Relaxed structures: ZnPt2In

In ZnPt2In, every Pt atom was replaced by Co, Ni or Pd. Each began in the structure of ZnPt2In, and the atoms and the lattice relaxed within its symmetry.

ZnPt2In (Pmm2), relaxed in PBEsol (our DFT code):
{"group": "Pmm2", "cell": {"a": 2.882, "b": 4.603, "c": 4.761}, "sites": [["In", "1b", 0, 0.5, 0.5725], ["Pt", "1c", 0.5, 0, 0.4688], ["Pt", "1d", 0.5, 0.5, 0.0671], ["Zn", "1a", 0, 0, 0.9891]]}

ZnPt2In (Pmm2), relaxed in LDA (VASP):
{"group": "Pmm2", "cell": {"a": 2.863, "b": 4.573, "c": 4.732}, "sites": [["In", "1b", 0, 0.5, 0.5729], ["Pt", "1c", 0.5, 0, 0.4687], ["Pt", "1d", 0.5, 0.5, 0.0673], ["Zn", "1a", 0, 0, 0.9886]]}

ZnPt2In (Pmm2), relaxed in HSEsol (our DFT code):
{"group": "Pmm2", "cell": {"a": 2.888, "b": 4.587, "c": 4.721}, "sites": [["In", "1b", 0, 0.5, 0.5668], ["Pt", "1c", 0.5, 0, 0.475], ["Pt", "1d", 0.5, 0.5, 0.0626], ["Zn", "1a", 0, 0, 0.9932]]}

ZnCo2In (P4/mmm), relaxed in LDA (VASP):
{"group": "P4/mmm", "cell": {"a": 4.103, "c": 2.985}, "sites": [["Co", "2e", 0, 0.5, 0.5], ["In", "1c", 0.5, 0.5, 0], ["Zn", "1a", 0, 0, 0]]}

ZnCo2In (P4/mmm), relaxed in r2SCAN (our DFT code):
{"group": "P4/mmm", "cell": {"a": 4.169, "c": 3.014}, "sites": [["Co", "2e", 0, 0.5, 0.5], ["In", "1a", 0, 0, 0], ["Zn", "1c", 0.5, 0.5, 0]]}

ZnCo2In (started in P4/mmm), relaxed in rMS-RPBEl (VASP):
{"group": "Pmmm", "cell": {"a": 3.022, "b": 4.182, "c": 4.193}, "sites": [["Co", "1d", 0.5, 0, 0.5], ["Co", "1f", 0.5, 0.5, 0], ["In", "1g", 0, 0.5, 0.5], ["Zn", "1a", 0, 0, 0]]}

ZnCo2In (P4/mmm), relaxed in HSEsol (our DFT code):
{"group": "P4/mmm", "cell": {"a": 4.131, "c": 2.974}, "sites": [["Co", "2e", 0, 0.5, 0.5], ["In", "1a", 0, 0, 0], ["Zn", "1c", 0.5, 0.5, 0]]}

ZnCo2In (P4/mmm), relaxed in HSE06 (our DFT code):
{"group": "P4/mmm", "cell": {"a": 4.179, "c": 3.006}, "sites": [["Co", "2e", 0, 0.5, 0.5], ["In", "1a", 0, 0, 0], ["Zn", "1c", 0.5, 0.5, 0]]}

ZnNi2In (P4/mmm), relaxed in LDA (VASP):
{"group": "P4/mmm", "cell": {"a": 3.934, "c": 3.318}, "sites": [["In", "1c", 0.5, 0.5, 0], ["Ni", "2e", 0, 0.5, 0.5], ["Zn", "1a", 0, 0, 0]]}

ZnNi2In (P4/mmm), relaxed in r2SCAN (our DFT code):
{"group": "P4/mmm", "cell": {"a": 3.981, "c": 3.384}, "sites": [["In", "1c", 0.5, 0.5, 0], ["Ni", "2e", 0, 0.5, 0.5], ["Zn", "1a", 0, 0, 0]]}

ZnNi2In (started in P4/mmm), relaxed in rMS-RPBEl (VASP):
{"group": "Pmmm", "cell": {"a": 3.478, "b": 3.937, "c": 3.951}, "sites": [["In", "1g", 0, 0.5, 0.5], ["Ni", "1d", 0.5, 0, 0.5], ["Ni", "1f", 0.5, 0.5, 0], ["Zn", "1a", 0, 0, 0]]}

ZnNi2In (P4/mmm), relaxed in HSEsol (our DFT code):
{"group": "P4/mmm", "cell": {"a": 4.02, "c": 3.238}, "sites": [["In", "1a", 0, 0, 0], ["Ni", "2e", 0, 0.5, 0.5], ["Zn", "1c", 0.5, 0.5, 0]]}

ZnNi2In (P4/mmm), relaxed in HSE06 (our DFT code):
{"group": "P4/mmm", "cell": {"a": 4.072, "c": 3.273}, "sites": [["In", "1a", 0, 0, 0], ["Ni", "2e", 0, 0.5, 0.5], ["Zn", "1c", 0.5, 0.5, 0]]}

ZnPd2In (P4/mmm), relaxed in LDA (VASP):
{"group": "P4/mmm", "cell": {"a": 4.074, "c": 3.63}, "sites": [["In", "1c", 0.5, 0.5, 0], ["Pd", "2e", 0, 0.5, 0.5], ["Zn", "1a", 0, 0, 0]]}

ZnPd2In (started in P4/mmm), relaxed in rMS-RPBEl (VASP):
{"group": "Pmmm", "cell": {"a": 3.626, "b": 4.164, "c": 4.18}, "sites": [["In", "1g", 0, 0.5, 0.5], ["Pd", "1d", 0.5, 0, 0.5], ["Pd", "1f", 0.5, 0.5, 0], ["Zn", "1a", 0, 0, 0]]}

ZnNi2In (Pmm2), held on the lattice of ZnPt2In, relaxed in PBEsol (our DFT code):
{"group": "Pmm2", "cell": {"a": 2.882, "b": 4.603, "c": 4.761}, "sites": [["In", "1b", 0, 0.5, 0.5685], ["Ni", "1c", 0.5, 0, 0.4489], ["Ni", "1d", 0.5, 0.5, 0.0744], ["Zn", "1a", 0, 0, 0.0057]]}

ZnNi2In (Pmm2), held on the lattice of ZnPt2In, relaxed in LDA (VASP):
{"group": "Pmm2", "cell": {"a": 2.864, "b": 4.573, "c": 4.731}, "sites": [["In", "1b", 0, 0.5, 0.5675], ["Ni", "1c", 0.5, 0, 0.4478], ["Ni", "1d", 0.5, 0.5, 0.0735], ["Zn", "1a", 0, 0, 0.0087]]}

ZnNi2In (Pmm2), held on the lattice of ZnPt2In, relaxed in r2SCAN (our DFT code):
{"group": "Pmm2", "cell": {"a": 2.899, "b": 4.634, "c": 4.777}, "sites": [["In", "1b", 0, 0.5, 0.5666], ["Ni", "1c", 0.5, 0, 0.4493], ["Ni", "1d", 0.5, 0.5, 0.0723], ["Zn", "1a", 0, 0, 0.0094]]}

ZnNi2In (Pmm2), held on the lattice of ZnPt2In, relaxed in rMS-RPBEl (VASP):
{"group": "Pmm2", "cell": {"a": 2.889, "b": 4.623, "c": 4.784}, "sites": [["In", "1b", 0, 0.5, 0.5662], ["Ni", "1c", 0.5, 0, 0.4558], ["Ni", "1d", 0.5, 0.5, 0.0707], ["Zn", "1a", 0, 0, 0.0048]]}

ZnNi2In (Pmm2), held on the lattice of ZnPt2In, relaxed in HSEsol (our DFT code):
{"group": "Pmm2", "cell": {"a": 2.888, "b": 4.586, "c": 4.722}, "sites": [["In", "1b", 0, 0.5, 0.5502], ["Ni", "1c", 0.5, 0, 0.4745], ["Ni", "1d", 0.5, 0.5, 0.0553], ["Zn", "1a", 0, 0, 0.0175]]}

ZnNi2In (Pmm2), held on the lattice of ZnPt2In, relaxed in HSE06 (our DFT code):
{"group": "Pmm2", "cell": {"a": 2.915, "b": 4.633, "c": 4.766}, "sites": [["In", "1b", 0, 0.5, 0.5488], ["Ni", "1c", 0.5, 0, 0.4772], ["Ni", "1d", 0.5, 0.5, 0.0533], ["Zn", "1a", 0, 0, 0.0183]]}
